Relaxed structures: InGa2NSb2

In InGa2NSb2, every Ga atom was replaced by B or Al. Each began in the structure of InGa2NSb2, and the atoms and the lattice relaxed within its symmetry.

InGa2NSb2 (Cm), relaxed in PBEsol (VASP):
{"group": "Cm", "cell": {"a": 13.49, "b": 3.92, "c": 5.741, "beta": 114.35}, "sites": [["Ga", "2a", 0.3395, 0, 0.256], ["Ga", "2a", 0.4664, 0.5, 0.0184], ["In", "2a", 0.1967, 0.5, 0.7507], ["N", "2a", 0.3425, 0.5, 0.1058], ["Sb", "2a", 0.1683, 0, 0.379], ["Sb", "2a", 0.4866, 0, 0.74]]}

InB2NSb2 (Cm), unstable to distortion according to a learned potential, relaxed in PBEsol (VASP):
{"group": "Cm", "cell": {"a": 11.986, "b": 2.83, "c": 6.48, "beta": 101.23}, "sites": [["B", "2a", 0.0225, 0, 0.935], ["B", "2a", 0.1748, 0.5, 0.8117], ["In", "2a", 0.2907, 0, 0.2315], ["N", "2a", 0.125, 0, 0.8342], ["Sb", "2a", 0.0406, 0.5, 0.2349], ["Sb", "2a", 0.3464, 0.5, 0.7027]]}

InAl2NSb2 (Cm), relaxed in PBEsol (VASP):
{"group": "Cm", "cell": {"a": 13.663, "b": 3.141, "c": 6.469, "beta": 106.43}, "sites": [["Al", "2a", 0.0279, 0, 0.979], ["Al", "2a", 0.1622, 0.5, 0.7394], ["In", "2a", 0.2977, 0, 0.18], ["N", "2a", 0.1329, 0, 0.8562], ["Sb", "2a", 0.0309, 0.5, 0.3245], ["Sb", "2a", 0.3485, 0.5, 0.6709]]}

InAl2NSb2 (Cm), held on the lattice of InGa2NSb2, relaxed in r2SCAN (VASP):
{"group": "Cm", "cell": {"a": 13.526, "b": 3.973, "c": 5.733, "beta": 114.13}, "sites": [["Al", "2a", 0.0357, 0, 0.9774], ["Al", "2a", 0.1598, 0.5, 0.7518], ["In", "2a", 0.3045, 0, 0.2525], ["N", "2a", 0.1551, 0, 0.8895], ["Sb", "2a", 0.0149, 0.5, 0.2598], ["Sb", "2a", 0.3299, 0.5, 0.6189]]}

InAl2NSb2 (Cm), held on the lattice of InGa2NSb2, relaxed in PBEsol (VASP):
{"group": "Cm", "cell": {"a": 13.49, "b": 3.92, "c": 5.741, "beta": 114.35}, "sites": [["Al", "2a", 0.0356, 0, 0.9748], ["Al", "2a", 0.1594, 0.5, 0.7571], ["In", "2a", 0.3048, 0, 0.2488], ["N", "2a", 0.1555, 0, 0.8871], ["Sb", "2a", 0.0158, 0.5, 0.2624], ["Sb", "2a", 0.3289, 0.5, 0.6198]]}
